Relaxed structures: Ga5AlN6

Biaxial strain was applied to Ga5AlN6 in the (001) plane. Positive strain is tensile. Indices refer to the conventional cell of the ordered crystal (Cm). On the hexagonal axes of the simpler crystal in which Al and Ga aren't told apart, (001) is of the type {10-11}. The atoms and the rest of the lattice relaxed, so that the only stress is the imposed one.

Ga5AlN6 (Cm), -1.2% biaxial strain in the (001) plane, relaxed in PBEsol (VASP):
{"group": "Cm", "cell": {"a": 11.541, "b": 3.132, "c": 7.59, "beta": 105.01}, "sites": [["Al", "2a", 0.1119, 0.5, 0.7211], ["Ga", "2a", 0.0555, 0.5, 0.1086], ["Ga", "2a", 0.221, 0, 0.4448], ["Ga", "2a", 0.2776, 0, 0.0537], ["Ga", "2a", 0.3898, 0.5, 0.7767], ["Ga", "2a", 0.4451, 0.5, 0.3895], ["N", "2a", 0.0966, 0, 0.5764], ["N", "2a", 0.1531, 0, 0.1832], ["N", "2a", 0.2608, 0.5, 0.8986], ["N", "2a", 0.3192, 0.5, 0.5157], ["N", "2a", 0.43, 0, 0.2355], ["N", "2a", 0.4895, 0, 0.8461]]}

Ga5AlN6 (Cm), -2.4% biaxial strain in the (001) plane, relaxed in PBEsol (VASP):
{"group": "Cm", "cell": {"a": 11.401, "b": 3.094, "c": 7.652, "beta": 104.83}, "sites": [["Al", "2a", 0.112, 0.5, 0.7212], ["Ga", "2a", 0.0551, 0.5, 0.1076], ["Ga", "2a", 0.2203, 0, 0.4436], ["Ga", "2a", 0.2776, 0, 0.0537], ["Ga", "2a", 0.3894, 0.5, 0.7756], ["Ga", "2a", 0.4451, 0.5, 0.3894], ["N", "2a", 0.0963, 0, 0.5761], ["N", "2a", 0.1538, 0, 0.1845], ["N", "2a", 0.2606, 0.5, 0.8984], ["N", "2a", 0.3198, 0.5, 0.5171], ["N", "2a", 0.4297, 0, 0.2353], ["N", "2a", 0.4902, 0, 0.8476]]}

Ga5AlN6 (Cm), -3.6% biaxial strain in the (001) plane, relaxed in PBEsol (VASP):
{"group": "Cm", "cell": {"a": 11.261, "b": 3.056, "c": 7.713, "beta": 104.67}, "sites": [["Al", "2a", 0.1121, 0.5, 0.7212], ["Ga", "2a", 0.0545, 0.5, 0.1065], ["Ga", "2a", 0.2197, 0, 0.4424], ["Ga", "2a", 0.2777, 0, 0.0536], ["Ga", "2a", 0.3889, 0.5, 0.7745], ["Ga", "2a", 0.4452, 0.5, 0.3894], ["N", "2a", 0.096, 0, 0.5758], ["N", "2a", 0.1545, 0, 0.1858], ["N", "2a", 0.2605, 0.5, 0.8982], ["N", "2a", 0.3203, 0.5, 0.5184], ["N", "2a", 0.4295, 0, 0.2352], ["N", "2a", 0.491, 0, 0.8491]]}

Ga5AlN6 (Cm), -3.6% biaxial strain in the (001) plane, other dimensions held, relaxed in PBEsol (VASP):
{"group": "Cm", "cell": {"a": 11.261, "b": 3.056, "c": 7.51, "beta": 104.67}, "sites": [["Al", "2a", 0.1122, 0.5, 0.7211], ["Ga", "2a", 0.0551, 0.5, 0.1074], ["Ga", "2a", 0.2204, 0, 0.4438], ["Ga", "2a", 0.2777, 0, 0.0537], ["Ga", "2a", 0.3896, 0.5, 0.7757], ["Ga", "2a", 0.4453, 0.5, 0.3895], ["N", "2a", 0.0961, 0, 0.5761], ["N", "2a", 0.1537, 0, 0.1846], ["N", "2a", 0.2605, 0.5, 0.8983], ["N", "2a", 0.3196, 0.5, 0.5171], ["N", "2a", 0.4296, 0, 0.2353], ["N", "2a", 0.4902, 0, 0.8474]]}
